CrMn2Ga (Fm-3m)

The starting structure is a calculated one from the Alexandria database (agm002207293).

PBEsol: plane-wave DFT, gave the structure
PET-OMat-S: machine-learned potential, relaxed for itself
r2SCAN: meta-GGA DFT, relaxed for itself

Computing times, on virtual CPUs of a shared Intel Xeon server
Method | k-points | One run
PBEsol | 12×12×12 | 43 s on 1 CPU
r2SCAN | 12×12×12 | 49 s on 1 CPU
PET-OMat-S | n/a | under 1 s on 1 CPU
PBEsol+DMFT (w2dynamics) | 10×10×10 | not given
One run is the wall time to compute the 4-atom cell from scratch, at fixed geometry with those k-points, plus any analysis of its bands, orbitals and charges, which differs between methods. DMFT's k-points and times are for primitive cells, which can have fewer atoms, and one run covers its bands and all the iterations of its loop.

The formation energy's elemental references include antiferromagnetic fcc Mn. The Fermi velocity is from interpolated bands, which at times puts it 10 to 20% too low. The density of states is a broadened average over interpolated bands, and can be 20% or more from the value at the Fermi level itself. Bulk CrMn2Ga was computed with parallel spins. At its relaxed geometry under PBEsol, one antiparallel start ends about 25 meV per magnetic atom higher, and no other order was tried.

Property | Method and value
Formation energy (eV/atom) | PET-OMat-S gives −0.078
Spin moment per atom (μB) | r2SCAN gives 2.85
Volume per atom (Å³) | PET-OMat-S gives 11.89
Bulk modulus (GPa) | PET-OMat-S gives 155
Density of states at E_F (states/eV per atom) | r2SCAN gives 0.90
Mean Fermi velocity (10⁵ m/s) | r2SCAN gives 3.7

The hybrid HSE06 in a DFT program has no result, as its electronic state failed the program's own checks. The hybrid HSE12s in a DFT program has no result, as its electronic state failed the program's own checks. Dynamical mean-field theory (PBEsol+DMFT in w2dynamics; U = 4.5 eV and J = 0.7 eV on Cr d; U = 6 eV and J = 0.76 eV on Mn d) describes the paramagnet at 600 K. Such results depend on U and J. The paramagnet is a Fermi liquid. It has a mass enhancement of 1.8 and unscreened d moments of up to 0.7 μB.

A sample of this composition has been made, with a cell that fits Pm-3m (Zhang et al., 2018).

At 0 K, PBEsol finds no imaginary vibration at the zone centre, though r2SCAN finds almost no stiffness against one strain.

Cubic, Fm-3m (No. 225), with a = 5.663 Å
Cr 4a (0, 0, 0)
Mn 8c (1/4, 1/4, 1/4)
Ga 4b (0, 0, 1/2)